Relaxed structures: Ti2SiGe3

Films of Ti2SiGe3 with (100) faces were cut to different thicknesses. Each has the bulk's composition, and bare surfaces. Indices refer to the conventional cell of the ordered crystal (C2). The in-plane lattice was held at the bulk's, and all atoms relaxed.

Ti2SiGe3 (C2), relaxed in PBE (GPAW):
{"group": "C2", "cell": {"a": 5.009, "b": 8.561, "c": 5.045, "beta": 119.76}, "sites": [["Ge", "2a", 0, 0.1694, 0], ["Ge", "2a", 0, 0.8342, 0], ["Ge", "2b", 0, 0.5807, 0.5], ["Si", "2b", 0, 0.9173, 0.5], ["Ti", "2a", 0, 0.4988, 0], ["Ti", "2b", 0, 0.2496, 0.5]]}

The (100) surface of Ti2SiGe3 (C2), 4.3 Å film, relaxed in PBE (GPAW):
12
Lattice="8.5609 0 0 0 5.0447 0 0 0 15.174" pbc="T T F"
Ge 2.505 3.408 6.074
Si 3.963 0.45 6.395
Ge 0.469 1.319 6.38
Ge 5.939 3.804 6.577
Ti 6.448 1.291 6.866
Ti 8.499 3.893 7.057
Ti 4.218 2.468 8.117
Ti 2.168 0.025 8.308
Ge 1.659 2.556 8.597
Si 8.243 0.866 8.779
Ge 4.75 5.041 8.794
Ge 6.785 2.953 9.1

The (100) surface of Ti2SiGe3 (C2), 6.5 Å film, relaxed in PBE (GPAW):
18
Lattice="8.5609 0 0 0 5.0447 0 0 0 17.3481" pbc="T T F"
Ge 5.809 3.763 6.335
Ge 0.558 1.224 6.381
Ge 2.713 3.546 6.472
Ti 6.419 1.257 6.582
Ti 8.525 3.787 6.602
Si 3.743 0.96 6.672
Ti 2.107 0.036 8.674
Ge 5.111 0.036 8.674
Si 7.868 0.036 8.674
Ge 1.41 2.559 8.674
Ti 4.316 2.559 8.674
Ge 7.124 2.559 8.674
Ti 8.525 1.33 10.746
Si 3.743 4.158 10.676
Ti 6.419 3.861 10.766
Ge 2.713 1.571 10.876
Ge 5.809 1.355 11.013
Ge 0.558 3.894 10.967

The (100) surface of Ti2SiGe3 (C2), 8.7 Å film, relaxed in PBE (GPAW):
24
Lattice="8.5609 0 0 0 5.0447 0 0 0 19.5221" pbc="T T F"
Ge 2.662 3.639 6.252
Ge 0.477 1.237 6.396
Ge 5.833 3.822 6.454
Si 3.849 0.824 6.594
Ti 8.495 3.813 6.649
Ti 6.405 1.312 6.683
Ti 2.14 0.039 8.536
Ge 1.474 2.539 8.487
Ti 4.26 2.579 8.529
Si 7.86 0.173 8.724
Ge 5.058 0.033 8.764
Ge 7.134 2.679 8.761
Ge 2.854 1.195 10.762
Si 3.58 3.702 10.798
Ge 0.778 3.842 10.758
Ge 5.754 1.336 11.035
Ti 8.54 1.295 10.993
Ti 6.42 3.835 10.986
Ti 2.124 2.563 12.839
Ti 4.214 0.061 12.873
Si 8.13 3.051 12.929
Ge 1.552 0.053 13.068
Ge 4.757 2.637 13.126
Ge 6.942 0.236 13.27
